Relaxed structures: Sn3Ge3Si10

In Sn3Ge3Si10, one Ge atom in 6 (site 1 of 3) was replaced by Ga, As or In. All runs used one cell of 32 atoms, in which the atoms and the lattice relaxed.

Ga substituting for Ge (site 1 of 3) in Sn3Ge3Si10 (Cm), 1 in 6, relaxed in r2SCAN:
32
Lattice="7.5072 1.9828 -0.0005 -0.0017 7.9374 -0.002 1.0395 -1.9877 12.3313" pbc="T T T"
Si 3.259 5.954 0.233
Si 3.265 1.982 0.265
Ge 6.415 3.976 0.839
Ge 6.417 7.93 0.84
Ge 6.614 1.991 2.255
Ge 6.622 5.948 2.277
Ga 3.098 5.958 2.603
Ge 2.99 1.979 2.653
Sn 1.492 -0.061 3.284
Sn 1.508 4.026 3.282
Si 4.983 1.98 4.023
Si 4.994 5.951 4.049
Si 5.165 3.966 5.381
Si 5.175 7.935 5.379
Sn 1.171 0.009 6.025
Sn 1.155 3.954 6.023
Si 7.178 3.957 6.641
Si 7.199 7.941 6.623
Si 3.528 -0.001 7.095
Si 3.516 3.964 7.096
Si 3.648 1.981 8.428
Si 3.65 5.951 8.424
Si 6.974 3.961 8.972
Si 6.986 7.936 8.95
Si 5.771 1.97 9.591
Si 5.775 5.959 9.587
Si 1.715 1.98 9.854
Si 1.717 5.951 9.851
Sn 1.958 -0.003 11.465
Sn 1.958 3.966 11.454
Si 5.409 1.983 11.911
Si 5.414 5.947 11.908

Ga substituting for Ge (site 1 of 3) in Sn3Ge3Si10 (Cm), 1 in 6, relaxed in PBEsol:
32
Lattice="7.4798 1.9771 -0.0008 -0.0022 7.9164 -0.0022 1.0355 -1.9828 12.3056" pbc="T T T"
Si 3.244 5.938 0.225
Si 3.251 1.976 0.267
Ge 6.384 3.968 0.837
Ge 6.383 7.907 0.838
Ge 6.582 1.985 2.251
Ge 6.593 5.933 2.277
Ga 3.104 5.944 2.59
Ge 2.974 1.971 2.651
Sn 1.486 -0.075 3.276
Sn 1.507 4.028 3.275
Si 4.961 1.974 4.021
Si 4.978 5.936 4.054
Si 5.144 3.953 5.369
Si 5.157 7.916 5.368
Sn 1.175 0.011 6.015
Sn 1.154 3.942 6.012
Si 7.15 3.943 6.627
Si 7.175 7.921 6.608
Si 3.524 -0.001 7.086
Si 3.509 3.952 7.085
Si 3.638 1.976 8.413
Si 3.641 5.935 8.407
Si 6.961 7.915 8.929
Si 6.947 3.949 8.953
Si 5.753 1.963 9.568
Si 5.757 5.944 9.562
Si 1.708 1.973 9.828
Si 1.711 5.936 9.825
Sn 1.948 -0.003 11.442
Sn 1.942 3.955 11.43
Si 5.382 1.976 11.879
Si 5.385 5.931 11.874

As substituting for Ge (site 1 of 3) in Sn3Ge3Si10 (Cm), 1 in 6, relaxed in r2SCAN:
32
Lattice="7.4633 2.0204 0.01 0.0003 8.0808 0.0015 1.0486 -2.0179 12.1998" pbc="T T T"
Si 3.268 2.021 0.222
Si 3.269 6.059 0.22
Ge 6.409 4.034 0.84
Ge 6.406 8.087 0.838
Ge 6.598 2.015 2.22
Ge 6.589 6.065 2.2
Ge 3.031 2.022 2.596
As 2.974 6.056 2.623
Sn 1.51 0.057 3.279
Sn 1.496 3.98 3.284
Si 4.987 2.022 4.001
Si 4.998 6.062 3.999
Si 5.121 4.038 5.3
Si 5.109 8.087 5.304
Sn 1.144 -0.013 6.026
Sn 1.154 4.059 6.032
Si 7.152 4.048 6.546
Si 7.127 8.079 6.572
Si 3.519 0 7.053
Si 3.528 4.045 7.051
Si 3.649 2.023 8.326
Si 3.649 6.061 8.331
Si 6.924 4.043 8.884
Si 6.91 8.082 8.909
Si 5.751 2.033 9.497
Si 5.75 6.052 9.501
Si 1.719 2.02 9.74
Si 1.715 6.065 9.742
Sn 1.974 0.002 11.303
Sn 1.97 4.042 11.301
Si 5.401 2.021 11.819
Si 5.396 6.065 11.822

As substituting for Ge (site 1 of 3) in Sn3Ge3Si10 (Cm), 1 in 6, relaxed in PBEsol:
32
Lattice="7.4328 2.0177 0.0074 0.0001 8.0704 0.0018 1.04 -2.015 12.1604" pbc="T T T"
Si 3.254 2.019 0.214
Si 3.256 6.051 0.22
Ge 6.382 4.027 0.835
Ge 6.38 8.079 0.83
Ge 6.572 2.012 2.212
Ge 6.559 6.057 2.187
Ge 3.028 2.022 2.585
As 2.956 6.047 2.617
Sn 1.508 0.062 3.28
Sn 1.488 3.971 3.283
Si 4.972 2.02 3.995
Si 4.974 6.054 3.985
Si 5.094 4.035 5.273
Si 5.078 8.074 5.277
Sn 1.135 -0.016 6.025
Sn 1.151 4.057 6.028
Si 7.117 4.046 6.518
Si 7.084 8.065 6.55
Si 3.51 -0.001 7.035
Si 3.524 4.04 7.034
Si 3.637 2.02 8.297
Si 3.636 6.054 8.302
Si 6.887 4.039 8.851
Si 6.869 8.07 8.882
Si 5.728 2.032 9.463
Si 5.726 6.042 9.47
Si 1.707 2.018 9.697
Si 1.703 6.057 9.699
Sn 1.959 0.002 11.258
Sn 1.958 4.038 11.256
Si 5.369 2.019 11.776
Si 5.364 6.057 11.781

In substituting for Ge (site 1 of 3) in Sn3Ge3Si10 (Cm), 1 in 6, relaxed in r2SCAN:
32
Lattice="7.5489 1.9814 0.0016 -0.0065 7.9499 -0.001 1.0498 -1.9899 12.4051" pbc="T T T"
Si 3.276 5.963 0.09
Si 3.275 1.976 0.256
Ge 6.42 3.986 0.823
Ge 6.459 7.94 0.845
Ge 6.606 2.009 2.257
Ge 6.633 5.943 2.289
In 3.1 5.976 2.613
Ge 3.033 1.973 2.657
Sn 1.404 0.048 3.347
Sn 1.443 3.912 3.346
Si 5.01 1.98 4.058
Si 5.108 5.955 4.154
Si 5.22 3.955 5.449
Si 5.235 7.958 5.435
Sn 1.2 0.03 6.095
Sn 1.159 3.942 6.092
Si 7.224 3.945 6.734
Si 7.27 7.961 6.661
Si 3.573 -0.001 7.141
Si 3.542 3.969 7.146
Si 3.67 1.98 8.482
Si 3.679 5.963 8.48
Si 7.04 7.952 8.983
Si 7.008 3.958 9.054
Si 5.807 1.954 9.634
Si 5.824 5.981 9.634
Si 1.722 1.971 9.912
Si 1.726 5.974 9.9
Sn 1.962 -0.005 11.539
Sn 1.949 3.976 11.485
Si 5.436 1.968 11.946
Si 5.465 5.969 11.956

In substituting for Ge (site 1 of 3) in Sn3Ge3Si10 (Cm), 1 in 6, relaxed in PBEsol:
32
Lattice="7.5175 1.976 0.0017 -0.007 7.93 -0.0013 1.0459 -1.9854 12.3763" pbc="T T T"
Si 3.257 5.949 0.082
Si 3.26 1.969 0.258
Ge 6.385 3.979 0.82
Ge 6.422 7.92 0.844
Ge 6.571 2.005 2.252
Ge 6.6 5.93 2.288
In 3.105 5.961 2.597
Ge 3.017 1.963 2.654
Sn 1.401 0.032 3.338
Sn 1.445 3.914 3.336
Si 4.986 1.975 4.056
Si 5.089 5.94 4.158
Si 5.197 3.941 5.436
Si 5.215 7.941 5.423
Sn 1.206 0.033 6.085
Sn 1.157 3.929 6.08
Si 7.245 7.943 6.641
Si 7.191 3.932 6.721
Si 3.569 -0.001 7.131
Si 3.532 3.959 7.133
Si 3.657 1.977 8.464
Si 3.668 5.947 8.462
Si 6.975 3.947 9.038
Si 7.01 7.932 8.958
Si 5.785 1.946 9.608
Si 5.803 5.967 9.608
Si 1.714 1.964 9.883
Si 1.718 5.961 9.871
Sn 1.952 -0.006 11.514
Sn 1.931 3.966 11.457
Si 5.404 1.959 11.912
Si 5.436 5.955 11.921
